Relaxed structures: WMo

Films of WMo with (010) faces were cut to different thicknesses. Each has the bulk's composition, and bare surfaces. Indices refer to the conventional cell of the ordered crystal (Cmmm). On the cubic axes of the simpler crystal in which Mo and W aren't told apart, (010) is of the type {110}. The in-plane lattice was held at the bulk's, and all atoms relaxed.

The (010) surface of WMo (Cmmm), 4.4 Å film, relaxed in PBEsol (VASP):
4
Lattice="4.45 0 0 0 3.141 0 0 0 15.2227" pbc="T T F"
Mo 2.225 0 6.598
W 0 1.571 6.598
W 0 0 8.625
Mo 2.225 1.571 8.625

The (010) surface of WMo (Cmmm), 6.7 Å film, relaxed in PBEsol (VASP):
6
Lattice="4.45 0 0 0 3.141 0 0 0 17.4454" pbc="T T F"
Mo 2.225 0 6.578
W 0 1.571 6.572
W 0 0 8.723
Mo 2.225 1.571 8.723
Mo 2.225 0 10.867
W 0 1.571 10.873

The (010) surface of WMo (Cmmm), 8.9 Å film, relaxed in PBEsol (VASP):
8
Lattice="4.45 0 0 0 3.141 0 0 0 19.6681" pbc="T T F"
Mo 2.225 0 6.571
W 0 1.571 6.574
W 0 0 8.722
Mo 2.225 1.571 8.711
W 0 1.571 10.946
Mo 2.225 0 10.958
W 0 0 13.095
Mo 2.225 1.571 13.097

The (010) surface of WMo (Cmmm), 11.1 Å film, relaxed in PBEsol (VASP):
10
Lattice="4.45 0 0 0 3.141 0 0 0 21.8909" pbc="T T F"
Mo 2.225 0 6.579
W 0 1.571 6.583
W 0 0 8.718
Mo 2.225 1.571 8.709
Mo 2.225 0 10.945
W 0 1.571 10.945
W 0 0 13.173
Mo 2.225 1.571 13.182
Mo 2.225 0 15.311
W 0 1.571 15.308
